Crystal record: Y2ScPt6Pd3 (C2/m)

This crystal was derived from YPt2Pd (P4/mmm) by replacing 33.3% of the Y by Sc in an ordered pattern.

The geometry is from r2SCAN (500 eV cutoff) under symmetry constraints. Values from the hybrid HSE06, PBEsol and the machine-learned potential PET-OMat-S follow a separate relaxation.

Computing times, on virtual CPUs of a shared AMD EPYC server
Method | k-points | One run
r2SCAN | 7×7×5 | 2.7 min on 1 CPU
PBEsol | 7×7×5 | 76 s on 1 CPU
r2SCAN+SOC | 7×7×5 | 90 s on 4 CPUs
HSEsol | 7×7×5 | 59 s on 12 CPUs
HSE06 | 7×7×5 | 56 s on 12 CPUs
PET-OMat-S | n/a | under 1 s on 1 CPU
One run is the wall time to compute the 12-atom cell from scratch, at fixed geometry with those k-points, plus any analysis of its bands, orbitals and charges, which differs between methods.

HSE06 tends to make a metal's bands too wide and its moments too large, so a GGA is often nearer to measurement. The density of states is a broadened average over interpolated bands, and can be 20% or more from the value at the Fermi level itself.

The crystal is monoclinic, C2/m (No. 12), with a = 10.004 Å, b = 5.708 Å, c = 7.023 Å, β = 90.9°. Its sites are Sc 2a (0, 0, 0); Y 4i (0.3337, 0, 0.663); Pd 4i (0.1645, 0, 0.328), 2b (0, 1/2, 0); Pt 4e (1/4, 1/4, 0), 8j (0.4180, 0.254, 0.327).

Property | r2SCAN | HSE06 | PBEsol | PET-OMat-S
Formation energy (eV/atom) | −1.024 | −1.132 | −0.961 | −0.970
Volume per atom (Å³) | 16.71 | 16.66 | 16.30 | 17.02
Bulk modulus (GPa) | n/a | n/a | 187 | 159
Density of states within 0.4 eV of E_F (states/eV per atom) | 0.65 | 0.48 | 0.68 | n/a
Shear modulus (GPa) | n/a | n/a | 78 | 66
Debye temperature from elasticity (K) | n/a | n/a | 305 | 282

It has no band gap in r2SCAN, and the states at the Fermi level are mainly Pt d and Pd d. It has none in HSEsol or HSE06 either.

At 0 K, r2SCAN finds no imaginary vibration at the zone centre. Its r2SCAN energy of mixing from YPt2Pd and ScPt2Pd in the P4/mmm structure is +10 meV/atom.